Computed properties of Mo2CP (P-6m2)

This crystal was built from Mo2CN (P-6m2; itself made from MoN by substitution) by replacing N by P.

Method
Structure relaxed by PBEsol in a DFT program. Relaxed separately: r2SCAN.

Computing times, on virtual CPUs of a shared Intel Xeon (Granite Rapids) server
Method | k-points | One run
PBEsol | 15×15×7 | 37 s on 1 CPU
r2SCAN | 15×15×7 | 22 s on 1 CPU
One run is the wall time to compute the 4-atom cell from scratch, at fixed geometry with those k-points, plus any analysis of its bands, orbitals and charges, which differs between methods.

The formation energy's elemental references include diamond-cubic C and orthorhombic P. The plasma energy is the unscreened one, from the bands' slopes on the Fermi surface, which was sampled on a fine grid of its own, and not on the k-mesh. It is not the plasmon's energy, which is shifted by transitions between bands. Among metals that have been measured, Drude fits to optical data mostly come within 10% of such values for simple and noble metals. They are up to about 40% lower for transition metals and their compounds, and lower still for strongly correlated ones. The mean over directions is a root mean square. The resistivity is only the part that phonons cause in a perfect, ordered crystal, by the Boltzmann equation with harmonic phonons and no thermal expansion. In tests, half of 39 compounds measured 1.2 to 2 times PBEsol's, in part from their defects. A third measured more, carbides often several times as much, and a few somewhat less. The mean over directions is the inverse of the mean conductivity, and is near a polycrystal's value.

Structure
The crystal is hexagonal (P-6m2). Its primitive cell in extended XYZ format, in Å:
4
Lattice="3.0014 0 0 -1.5007 2.5993 0 0 0 6.1884" pbc="T T T"
C 1.501 0.866 3.094
P 0 1.733 0
Mo 0 0 1.718
Mo 0 0 4.47

Properties
Formation energy (eV/atom): PBEsol gives −0.327, r2SCAN gives −0.264
Volume per atom (Å³): PBEsol gives 12.07, r2SCAN gives 12.32
Resistivity from phonons at 300 K (mean over directions), in μΩ cm: PBEsol gives 23.1, r2SCAN gives 27.2
Drude plasma energy (mean over directions), in eV: PBEsol gives 4.94, r2SCAN gives 4.97

It has no band gap in PBEsol, and the states at the Fermi level are mainly Mo d.

Stability
At 0 K, PBEsol finds no imaginary vibration in a supercell of 72 atoms.